Cs2Rh2Se3S (Cm)

Cs2Rh2Se3S was built from CsRhSe2 (R-3m) by replacing 25% of the Se by S in an ordered pattern.

HSE06: hybrid DFT (our DFT code), gave the structure
r2SCAN: meta-GGA DFT (our DFT code), relaxed for itself
r2SCAN+SOC: meta-GGA DFT (our DFT code), at the HSE06 geometry

Computing times, on virtual CPUs of a shared AMD EPYC server
Method | k-points | One run
HSE06 (our DFT code) | 7×4×7 | 68 s on 6 CPUs
r2SCAN (our DFT code) | 7×4×7 | 2.3 min on 1 CPU
r2SCAN+SOC (our DFT code) | 7×4×7 | 8.2 min on 6 CPUs
TASK (GPAW) | 7×4×7 | not given
M05 (VASP) | 4×2×4 | not given
One run is the wall time to compute the 8-atom cell from scratch, at fixed geometry with those k-points, plus any analysis of its bands, orbitals and charges, which differs between methods.

The formation energy's elemental references include the S8 molecule.

The crystal is monoclinic, Cm (No. 8), with a = 15.404 Å, b = 3.850 Å, c = 6.670 Å, β = 98.2°. Its sites are S 2a (0.3239, 0, 0.106); Se 2a (0.8293, 0, 0.610), 2a (0.6729, 0, 0.893), 2a (0.1772, 0, 0.391); Rh 2a (0.2518, 0, 0.754), 2a (0.7535, 0, 0.247); Cs 2a (0.9910, 0, 0.005), 2a (0.5003, 0, 0.495).

Method | Band gap (eV) | Formation energy (eV/atom) | Volume per atom (Å³)
HSE06 | 1.86 | −0.864 | 24.47
r2SCAN | 1.11 | −0.833 | 24.77
r2SCAN+SOC | 1.09 | n/a | n/a

In HSE06 the gap is nearly direct in this ordered cell. M05 typically makes a semiconductor's gap 0.8 eV too wide. The hybrid M05 in the program VASP disagrees on the band gap, giving 2.65 eV.

At 0 K, PBEsol in our DFT code finds no imaginary vibration at the zone centre. Its HSE06 energy of mixing from CsRhSe2 and CsRhS2 in the R-3m structure is +7 meV/atom.